Relaxed structures: PbSi3C3Sn

Sheets with different numbers of (0001) layers were taken from layered PbSi3C3Sn, stacked as in the bulk. Indices refer to the conventional cell of the ordered crystal (P3m1). Each sheet stands free in vacuum, and its atoms and in-plane lattice relaxed.

A sheet of PbSi3C3Sn (P3m1), 1 layer, relaxed in rev-vdW-DF2 (VASP):
8
Lattice="3.1387 0 0 -1.5694 2.7182 0 0 0 23.6915" pbc="T T F"
Pb 0 1.812 6.504
Si 0 1.812 9.309
C 0 0 9.921
Si 0 0 11.826
C 1.569 0.906 12.435
Si 1.569 0.906 14.35
C 0 0 14.937
Sn 0 0 17.183

A sheet of PbSi3C3Sn (P3m1), 2 layers, relaxed in rev-vdW-DF2 (VASP):
16
Lattice="3.1381 0 0 -1.5691 2.7177 0 0 0 38.0069" pbc="T T F"
Pb 0 1.812 6.549
Si 0 1.812 9.356
C 0 0 9.963
Si 0 0 11.873
C 1.569 0.906 12.477
Si 1.569 0.906 14.396
C 0 0 14.979
Sn 0 0 17.236
Pb 0 1.812 20.771
Si 0 1.812 23.579
C 0 0 24.19
Si 0 0 26.097
C 1.569 0.906 26.705
Si 1.569 0.906 28.621
C 0 0 29.207
Sn 0 0 31.454
